Relaxed structures: Cr5Ir

Films of Cr5Ir with (110) faces were cut to different thicknesses. Each has the bulk's composition, and bare surfaces. The in-plane lattice was held at the bulk's, and all atoms relaxed.

The (110) surface of Cr5Ir (P4/mmm), 4.0 Å film, spin-polarized, relaxed in PBEsol (doubtful):
12
Lattice="8.836 0 0 0 3.9832 0 0 0 14.9916" pbc="T T F"
Ir 4.418 0 6.498
Cr 2.836 1.992 6.548
Cr 6 1.992 6.548
Cr 1.447 0 6.553
Cr 7.389 0 6.553
Cr 0 1.992 6.568
Cr 0 0 8.423
Cr 2.836 0 8.444
Cr 6 0 8.444
Cr 1.447 1.992 8.439
Cr 7.389 1.992 8.439
Ir 4.418 1.992 8.494

The (110) surface of Cr5Ir (P4/mmm), 6.0 Å film, spin-polarized, relaxed in PBEsol (doubtful):
18
Lattice="8.836 0 0 0 3.9832 0 0 0 16.9833" pbc="T T F"
Cr 1.429 0 6.513
Cr 7.407 0 6.513
Cr 2.813 1.992 6.499
Cr 6.023 1.992 6.499
Ir 4.418 0 6.589
Cr 0 1.992 6.567
Cr 0 0 8.492
Cr 2.721 0 8.492
Cr 6.115 0 8.492
Cr 1.436 1.992 8.492
Ir 4.418 1.992 8.492
Cr 7.4 1.992 8.492
Ir 4.418 0 10.394
Cr 0 1.992 10.416
Cr 1.429 0 10.47
Cr 7.407 0 10.47
Cr 2.813 1.992 10.484
Cr 6.023 1.992 10.484

The (110) surface of Cr5Ir (P4/mmm), 8.0 Å film, spin-polarized, relaxed in PBEsol (doubtful):
24
Lattice="8.836 0 0 0 3.9832 0 0 0 18.9749" pbc="T T F"
Cr 1.433 0 6.495
Cr 7.403 0 6.495
Cr 2.832 1.992 6.495
Cr 6.004 1.992 6.495
Ir 4.418 0 6.602
Cr 0 1.992 6.559
Cr 0 0 8.466
Cr 2.712 0 8.464
Cr 6.124 0 8.464
Cr 1.417 1.992 8.463
Ir 4.418 1.992 8.532
Cr 7.419 1.992 8.463
Ir 4.418 0 10.443
Cr 1.417 0 10.512
Cr 7.419 0 10.512
Cr 0 1.992 10.509
Cr 2.712 1.992 10.511
Cr 6.124 1.992 10.511
Cr 0 0 12.416
Ir 4.418 1.992 12.373
Cr 2.832 0 12.48
Cr 6.004 0 12.48
Cr 1.433 1.992 12.48
Cr 7.403 1.992 12.48
